Relaxed structures: LiTaO3

One point defect at a time was put into LiTaO3: Ta-on-Li antisite; Li-on-Ta antisite. The perfect cell has 40 atoms. Its lattice was held, and the atoms relaxed.

A neutral Ta-on-Li antisite in LiTaO3 (R3c), 40-atom cell, spin-polarized, relaxed in PBE (VASP):
{"group": "R3", "cell": {"a": 10.386, "c": 13.926}, "sites": [["Li", "3a", 0, 0, 0.7729], ["Li", "9b", 0.0099, 0.5058, 0.7821], ["Li", "9b", 0.1636, 0.8284, 0.6111], ["O", "9b", 0.0045, 0.6939, 0.2346], ["O", "9b", 0.0049, 0.812, 0.7354], ["O", "9b", 0.006, 0.8441, 0.4093], ["O", "9b", 0.0168, 0.3496, 0.4051], ["O", "9b", 0.0174, 0.1617, 0.9006], ["O", "9b", 0.1564, 0.4898, 0.8988], ["O", "9b", 0.1727, 0.0212, 0.5755], ["O", "9b", 0.1727, 0.1458, 0.0656], ["Ta", "3a", 0, 0, 0.3099], ["Ta", "3a", 0, 0, 0.5065], ["Ta", "3a", 0, 0, 0.9977], ["Ta", "9b", 0.0059, 0.4998, 0.9952], ["Ta", "9b", 0.009, 0.5069, 0.4928]]}
